Computed properties of Sr2Pd3AgBi4 (P-4m2)

The starting structure is a calculated one from the Alexandria database (agm004530518).

Structure relaxed by r2SCAN in our DFT code. Relaxed separately: PBEsol (our DFT code), the machine-learned potential SevenNet-0 and mBEEF (VASP).

Computing times, on virtual CPUs of a shared AMD EPYC server
Method | k-points | One run
r2SCAN (our DFT code) | 7×7×3 | 83 s on 1 CPU
r2SCAN (VASP) | 7×7×3 | not given
PBEsol (our DFT code) | 7×7×3 | 71 s on 1 CPU
r2SCAN+rVV10 (VASP) | 7×7×3 | not given
mBEEF (VASP) | 7×7×3 | not given
HSE06 (our DFT code) | 7×7×3 | 3.3 min on 8 CPUs
SevenNet-0 | n/a | under 1 s on 1 CPU
One run is the wall time to compute the 10-atom cell from scratch, at fixed geometry with those k-points, plus any analysis of its bands, orbitals and charges, which differs between methods.

mBEEF is a meta-GGA that was fitted to molecules, solids and adsorption together. The density of states is a broadened average over interpolated bands, and can be 20% or more from the value at the Fermi level itself.

The crystal is tetragonal (P-4m2). Its primitive cell in POSCAR format:
Sr2Pd3AgBi4
1.0
4.8131 0 0
0 4.8131 0
0 0 11.2959
Sr Pd Ag Bi
2 3 1 4
Direct
0 0.5 0.2399
0.5 0 0.7601
0 0 0
0 0.5 0.6258
0.5 0 0.3742
0.5 0.5 0
0.5 0.5 0.5
0 0 0.5
0 0.5 0.865
0.5 0 0.135

Formation energy (eV/atom): r2SCAN gives −0.567, PBEsol gives −0.537, SevenNet-0 gives −0.551, mBEEF gives −0.656
Volume per atom (Å³): r2SCAN gives 26.17, PBEsol gives 25.45, SevenNet-0 gives 27.00, mBEEF gives 25.78
Density of states at E_F (states/eV per atom): r2SCAN gives 0.40, PBEsol gives 0.42, mBEEF gives 0.39
Highest phonon at Γ (cm⁻¹): PBEsol gives 166, SevenNet-0 gives 148

It has no band gap in r2SCAN, and the states at the Fermi level are mainly Bi p and Pd d. It has none in HSE06 either.

At 0 K, PBEsol finds it unstable, with imaginary vibration at the zone centre (down to 25i cm⁻¹).